Relaxed structures: Al7PAs6

Biaxial strain was applied to Al7PAs6 in the (001) plane. Positive strain is tensile. The atoms and the rest of the lattice relaxed, so that the only stress is the imposed one.

Al7PAs6 (Imm2), -1% biaxial strain in the (001) plane, relaxed in PBE (GPAW):
{"group": "Imm2", "cell": {"a": 3.995, "b": 27.95, "c": 5.752}, "sites": [["Al", "2a", 0, 0, 0.986], ["Al", "4d", 0, 0.1423, 0.0023], ["Al", "4d", 0, 0.2864, 0.0019], ["Al", "4d", 0, 0.4312, 0.0028], ["As", "4d", 0, 0.07, 0.2494], ["As", "4d", 0, 0.2143, 0.2506], ["As", "4d", 0, 0.3586, 0.25], ["P", "2b", 0, 0.5, 0.2501]]}

Al7PAs6 (Imm2), -0.5% biaxial strain in the (001) plane, relaxed in PBE (GPAW):
{"group": "Imm2", "cell": {"a": 4.015, "b": 28.092, "c": 5.725}, "sites": [["Al", "2a", 0, 0, 0.986], ["Al", "4d", 0, 0.1423, 0.0023], ["Al", "4d", 0, 0.2864, 0.0019], ["Al", "4d", 0, 0.4312, 0.0028], ["As", "4d", 0, 0.07, 0.2494], ["As", "4d", 0, 0.2143, 0.2506], ["As", "4d", 0, 0.3586, 0.25], ["P", "2b", 0, 0.5, 0.2501]]}

Al7PAs6 (Imm2), +0.5% biaxial strain in the (001) plane, relaxed in PBE (GPAW):
{"group": "Imm2", "cell": {"a": 4.055, "b": 28.374, "c": 5.671}, "sites": [["Al", "2a", 0, 0, 0.986], ["Al", "4d", 0, 0.1422, 0.0022], ["Al", "4d", 0, 0.2864, 0.0019], ["Al", "4d", 0, 0.4313, 0.0029], ["As", "4d", 0, 0.07, 0.2495], ["As", "4d", 0, 0.2143, 0.2506], ["As", "4d", 0, 0.3586, 0.2499], ["P", "2b", 0, 0.5, 0.2501]]}

Al7PAs6 (Imm2), +1% biaxial strain in the (001) plane, relaxed in PBE (GPAW):
{"group": "Imm2", "cell": {"a": 4.075, "b": 28.515, "c": 5.643}, "sites": [["Al", "2a", 0, 0, 0.986], ["Al", "4d", 0, 0.1422, 0.0022], ["Al", "4d", 0, 0.2864, 0.0019], ["Al", "4d", 0, 0.4313, 0.0029], ["As", "4d", 0, 0.07, 0.2495], ["As", "4d", 0, 0.2143, 0.2505], ["As", "4d", 0, 0.3586, 0.2499], ["P", "2b", 0, 0.5, 0.2502]]}

Al7PAs6 (Imm2), +1% biaxial strain in the (001) plane, other dimensions held, relaxed in PBE (GPAW):
{"group": "Imm2", "cell": {"a": 4.075, "b": 28.515, "c": 5.698}, "sites": [["Al", "2a", 0, 0, 0.9861], ["Al", "4d", 0, 0.1422, 0.0022], ["Al", "4d", 0, 0.2864, 0.0018], ["Al", "4d", 0, 0.4313, 0.0029], ["As", "4d", 0, 0.07, 0.2495], ["As", "4d", 0, 0.2143, 0.2506], ["As", "4d", 0, 0.3586, 0.25], ["P", "2b", 0, 0.5, 0.25]]}
